Relaxed structures: HfTiO4

Films of HfTiO4 with (001) faces were cut to different thicknesses. Each has the bulk's composition, and bare surfaces. Indices refer to the conventional cell of the ordered crystal (P21/c). On the tetragonal axes of the simpler crystal in which Ti and Hf aren't told apart, (001) is of the type {101}. The in-plane lattice was held at the bulk's, and all atoms relaxed.

The (001) surface of HfTiO4 (P21/c), 5.2 Å film, relaxed in PBE (VASP):
12
Lattice="5.6515 0 0 0 4.7683 0 0 0 17.3229" pbc="T T F"
O 2.876 3.486 6.607
O 0.153 3.809 6.618
Hf 4.434 2.615 7.455
Ti 1.594 4.439 7.492
O 3.304 0.948 8.055
O 0.519 1.393 8.105
O 1.738 3.777 9.218
O 4.604 3.332 9.268
Ti 0.662 2.055 9.83
Hf 3.474 0.231 9.868
O 5.032 1.102 10.716
O 2.104 1.424 10.705

The (001) surface of HfTiO4 (P21/c), 7.8 Å film, relaxed in PBE (VASP):
18
Lattice="5.6515 0 0 0 4.7683 0 0 0 19.9208" pbc="T T F"
O 2.9 3.421 6.629
O 0.16 3.844 6.643
Hf 4.502 2.475 7.427
Ti 1.661 4.485 7.427
O 3.309 0.895 8.075
O 0.53 1.461 8.226
O 4.603 3.27 9.228
O 1.728 3.79 9.169
Hf 3.388 0 9.96
Ti 0.562 2.384 9.96
O 2.174 1.498 10.692
O 5.049 0.978 10.752
O 0.595 3.308 11.694
O 3.467 3.874 11.845
Ti 5.115 0.283 12.493
Hf 2.274 2.293 12.493
O 0.965 0.925 13.278
O 3.877 1.348 13.292

The (001) surface of HfTiO4 (P21/c), 10.4 Å film, relaxed in PBE (VASP):
24
Lattice="5.6515 0 0 0 4.7683 0 0 0 22.5186" pbc="T T F"
O 2.895 3.435 6.58
O 0.166 3.851 6.637
Hf 4.478 2.557 7.418
Ti 1.674 4.464 7.446
O 3.3 0.923 8.03
O 0.509 1.447 8.211
O 4.62 3.297 9.232
O 1.771 3.793 9.165
Hf 3.436 0.12 9.916
Ti 0.567 2.21 9.91
O 2.166 1.532 10.721
O 5.077 0.981 10.797
O 0.568 3.366 11.722
O 3.479 3.916 11.798
Hf 2.209 2.504 12.603
Ti 5.078 4.594 12.609
O 1.025 0.913 13.287
O 3.874 1.408 13.353
O 5.136 3.832 14.308
O 2.345 3.307 14.489
Hf 1.166 0.172 15.101
Ti 3.971 2.08 15.072
O 2.75 1.051 15.938
O 5.479 1.467 15.882
